Relaxed structures: Pb8S3SeTe4

In Pb8S3SeTe4, every Pb atom was replaced by Ge or Sn. Each began in the structure of Pb8S3SeTe4, and the atoms and the lattice relaxed within its symmetry.

Pb8S3SeTe4 (R-3m), relaxed in r2SCAN (our DFT code):
{"group": "R-3m", "cell": {"a": 8.881, "c": 21.716}, "sites": [["Pb", "6c", 0, 0, 0.2418], ["Pb", "18h", 0.0045, 0.5023, 0.7576], ["S", "9d", 0, 0.5, 0.5], ["Se", "3b", 0, 0, 0.5], ["Te", "3a", 0, 0, 0], ["Te", "9e", 0, 0.5, 0]]}

Pb8S3SeTe4 (R-3m), relaxed in rev-vdW-DF2 (CP2K):
{"group": "R-3m", "cell": {"a": 8.986, "c": 21.962}, "sites": [["Pb", "6c", 0, 0, 0.2417], ["Pb", "18h", 0.0045, 0.5022, 0.7576], ["S", "9d", 0, 0.5, 0.5], ["Se", "3b", 0, 0, 0.5], ["Te", "3a", 0, 0, 0], ["Te", "9e", 0, 0.5, 0]]}

Ge8S3SeTe4 (R-3m), unstable to distortion according to a learned potential, relaxed in PBEsol (our DFT code):
{"group": "R-3m", "cell": {"a": 8.016, "c": 19.486}, "sites": [["Ge", "6c", 0, 0, 0.2409], ["Ge", "18h", 0.0053, 0.5026, 0.7583], ["S", "9d", 0, 0.5, 0.5], ["Se", "3b", 0, 0, 0.5], ["Te", "3a", 0, 0, 0], ["Te", "9e", 0, 0.5, 0]]}

Ge8S3SeTe4 (R-3m), unstable to distortion according to a learned potential, relaxed in rev-vdW-DF2 (CP2K):
{"group": "R-3m", "cell": {"a": 8.222, "c": 19.968}, "sites": [["Ge", "6c", 0, 0, 0.2411], ["Ge", "18h", 0.005, 0.5025, 0.7581], ["S", "9d", 0, 0.5, 0.5], ["Se", "3b", 0, 0, 0.5], ["Te", "3a", 0, 0, 0], ["Te", "9e", 0, 0.5, 0]]}

Sn8S3SeTe4 (R-3m), relaxed in PBEsol (our DFT code):
{"group": "R-3m", "cell": {"a": 8.558, "c": 20.766}, "sites": [["S", "9d", 0, 0.5, 0.5], ["Se", "3b", 0, 0, 0.5], ["Sn", "6c", 0, 0, 0.2409], ["Sn", "18h", 0.0052, 0.5026, 0.7584], ["Te", "3a", 0, 0, 0], ["Te", "9e", 0, 0.5, 0]]}

Sn8S3SeTe4 (R-3m), relaxed in rev-vdW-DF2 (CP2K):
{"group": "R-3m", "cell": {"a": 8.787, "c": 21.318}, "sites": [["S", "9d", 0, 0.5, 0.5], ["Se", "3b", 0, 0, 0.5], ["Sn", "6c", 0, 0, 0.2416], ["Sn", "18h", 0.0046, 0.5023, 0.7576], ["Te", "3a", 0, 0, 0], ["Te", "9e", 0, 0.5, 0]]}

Sn8S3SeTe4 (R-3m), held on the lattice of Pb8S3SeTe4, relaxed in r2SCAN (our DFT code):
{"group": "R-3m", "cell": {"a": 8.881, "c": 21.717}, "sites": [["S", "9d", 0, 0.5, 0.5], ["Se", "3b", 0, 0, 0.5], ["Sn", "6c", 0, 0, 0.242], ["Sn", "18h", 0.0046, 0.5023, 0.7575], ["Te", "3a", 0, 0, 0], ["Te", "9e", 0, 0.5, 0]]}

Sn8S3SeTe4 (R-3m), held on the lattice of Pb8S3SeTe4, relaxed in PBEsol (our DFT code):
{"group": "R-3m", "cell": {"a": 8.762, "c": 21.436}, "sites": [["S", "9d", 0, 0.5, 0.5], ["Se", "3b", 0, 0, 0.5], ["Sn", "6c", 0, 0, 0.2414], ["Sn", "18h", 0.005, 0.5025, 0.758], ["Te", "3a", 0, 0, 0], ["Te", "9e", 0, 0.5, 0]]}

Sn8S3SeTe4 (R-3m), held on the lattice of Pb8S3SeTe4, relaxed in rev-vdW-DF2 (CP2K):
{"group": "R-3m", "cell": {"a": 8.986, "c": 21.962}, "sites": [["S", "9d", 0, 0.5, 0.5], ["Se", "3b", 0, 0, 0.5], ["Sn", "6c", 0, 0, 0.2419], ["Sn", "18h", 0.0045, 0.5022, 0.7573], ["Te", "3a", 0, 0, 0], ["Te", "9e", 0, 0.5, 0]]}
